Relaxed structures: InAlSe3

Sheets with different numbers of (0001) layers were taken from layered InAlSe3, stacked as in the bulk. Indices refer to the conventional cell of the ordered crystal (R3m). Each sheet stands free in vacuum, and its atoms and in-plane lattice relaxed.

InAlSe3 (R3m), relaxed in rVV10 (our DFT code):
{"group": "R3m", "cell": {"a": 3.994, "c": 28.801}, "sites": [["Al", "3a", 0, 0, 0.8091], ["In", "3a", 0, 0, 0.3341], ["Se", "3a", 0, 0, 0.1778], ["Se", "3a", 0, 0, 0.7273], ["Se", "3a", 0, 0, 0.9517]]}

InAlSe3 (R3m), relaxed in LDA (CP2K):
{"group": "R3m", "cell": {"a": 3.889, "c": 28.174}, "sites": [["Al", "3a", 0, 0, 0.8088], ["In", "3a", 0, 0, 0.3344], ["Se", "3a", 0, 0, 0.1784], ["Se", "3a", 0, 0, 0.7265], ["Se", "3a", 0, 0, 0.9519]]}

A sheet of InAlSe3 (R3m), 1 layer, relaxed in rVV10 (our DFT code):
5
Lattice="3.9836 0 0 -1.9918 3.4499 0 0 0 19.515" pbc="T T F"
Se 0.797 1.84 6.47
Al -1.195 2.99 7.528
Se -1.195 2.99 9.86
In 2.789 0.69 11.631
Se 0.797 1.84 13.025

A sheet of InAlSe3 (R3m), 1 layer, relaxed in r2SCAN+D3(BJ) (VASP):
5
Lattice="3.9115 0 0 -1.9557 3.3874 0 0 0 19.515" pbc="T T F"
Se 0.782 1.807 6.53
Al -1.173 2.936 7.564
Se -1.173 2.936 9.857
In 2.738 0.677 11.602
Se 0.782 1.807 12.96

A sheet of InAlSe3 (R3m), 1 layer, relaxed in LDA (CP2K):
5
Lattice="3.8765 0 0 -1.9383 3.3572 0 0 0 19.515" pbc="T T F"
Se 0.775 1.79 6.527
Al -1.163 2.91 7.584
Se -1.163 2.91 9.878
In 2.714 0.671 11.58
Se 0.775 1.79 12.945

A sheet of InAlSe3 (R3m), 2 layers, relaxed in rVV10 (our DFT code):
10
Lattice="3.9901 0 0 -1.995 3.4555 0 0 0 29.1188" pbc="T T F"
Se 0.798 1.843 6.446
Al -1.197 2.995 7.492
Se -1.197 2.995 9.83
In 2.793 0.691 11.588
Se 0.798 1.843 12.984
Se 2.793 0.691 16.118
Al 0.798 1.843 17.163
Se 0.798 1.843 19.501
In -1.197 2.995 21.263
Se 2.793 0.691 22.661

A sheet of InAlSe3 (R3m), 2 layers, relaxed in r2SCAN+D3(BJ) (VASP):
10
Lattice="3.9125 0 0 -1.9562 3.3883 0 0 0 29.1188" pbc="T T F"
Se 0.782 1.807 6.491
Al -1.174 2.937 7.524
Se -1.174 2.937 9.818
In 2.739 0.678 11.559
Se 0.782 1.807 12.915
Se 2.739 0.678 16.181
Al 0.782 1.807 17.209
Se 0.782 1.807 19.502
In -1.174 2.937 21.244
Se 2.739 0.678 22.603

A sheet of InAlSe3 (R3m), 2 layers, relaxed in LDA (CP2K):
10
Lattice="3.8819 0 0 -1.941 3.3618 0 0 0 29.1188" pbc="T T F"
Se 0.776 1.793 6.574
Al -1.165 2.914 7.62
Se -1.165 2.914 9.92
In 2.717 0.672 11.61
Se 0.776 1.793 12.981
Se 2.717 0.672 16.098
Al 0.776 1.793 17.146
Se 0.776 1.793 19.446
In -1.165 2.914 21.14
Se 2.717 0.672 22.511
